Computed properties of TaAuPtPd (I-4m2)

This crystal was derived from TaRhPtPd (I-4m2) by replacing Rh by Au.

Method
The DFT code relaxed the cell in r2SCAN, with the DFT code's soft PAW datasets, plane waves to 500 eV, Gaussian smearing of 0.1 eV. A copy was also relaxed with the hybrid HSE06.

Computing times, on virtual CPUs of a shared Intel Xeon server
Method | k-points | One run
r2SCAN | 13×13×13 | 2.9 min on 1 CPU
r2SCAN+SOC | 13×13×13 | 3.6 min on 6 CPUs
HSE06 | 11×11×11 | 97 s on 8 CPUs
HISS | 11×11×11 | 2.3 min on 8 CPUs
PBEsol+DMFT (w2dynamics) | 16×16×16 | not given
One run is the wall time to compute the 4-atom cell from scratch, at fixed geometry with those k-points, plus any analysis of its bands, orbitals and charges, which differs between methods. DMFT's k-points and times are for primitive cells, which can have fewer atoms, and one run covers its bands and all the iterations of its loop.

The plasma energy is the unscreened one, from the bands' slopes on the Fermi surface, which was sampled on a fine grid of its own, and not on the k-mesh. It is not the plasmon's energy, which is shifted by transitions between bands. Among metals that have been measured, Drude fits to optical data mostly come within 10% of such values for simple and noble metals. They are up to about 40% lower for transition metals and their compounds, and lower still for strongly correlated ones. The mean over directions is a root mean square, and can be far from the value in any one direction: here the values in the basal plane and along c differ by a factor of up to 1.6. Spin-orbit coupling can matter with Au, Pt and Ta: in tests on metals with 5d elements, it lowered the plasma energy by 5% typically and 17% at most. The resistivity is only the part that phonons cause in a perfect, ordered crystal, by the Boltzmann equation with harmonic phonons and no thermal expansion. In tests, half of 74 compounds measured 1.1 to 2 times r2SCAN's value, or 1.2 to 2.1 times PBEsol's, in part from their defects. A quarter measured more, carbides often several times as much, and a few about a third less than was computed. Spin-orbit coupling is left out, and can matter with Au or Pt or Ta: in tests with Ta, W, Re, Ir and Pt, leaving it out put the resistivity 4 to 36% low. The mean over directions is the inverse of the mean conductivity, and is near a polycrystal's value. HSE06 tends to make a metal's bands too wide and its moments too large, so a GGA is often nearer to measurement.

Properties
Method | Formation energy (eV/atom) | Volume per atom (Å³) | Resistivity from phonons at 300 K (mean over directions), in μΩ cm | Drude plasma energy (mean over directions), in eV
r2SCAN | −0.395 | 15.89 | 45.5 | 3.78
HSE06 | −0.468 | 15.80 | n/a | n/a

It has no band gap in r2SCAN. It has none in HSE06 or HISS either. Dynamical mean-field theory (PBEsol+DMFT in w2dynamics; U = 5.1 eV and J = 0.7 eV on Pd d) describes the paramagnet at 600 K. Such results depend on U and J. The paramagnet is a Fermi liquid. It has a mass enhancement of 1.0 and no large unscreened d moment.

Stability
At 0 K, r2SCAN finds no imaginary vibration in a supercell of 500 atoms.

Structure
Tetragonal, I-4m2 (No. 119), with a = 3.936 Å, c = 8.205 Å
Au 2d (1/2, 0, 1/4)
Pd 2b (0, 0, 1/2)
Ta 2a (0, 0, 0)
Pt 2c (0, 1/2, 1/4)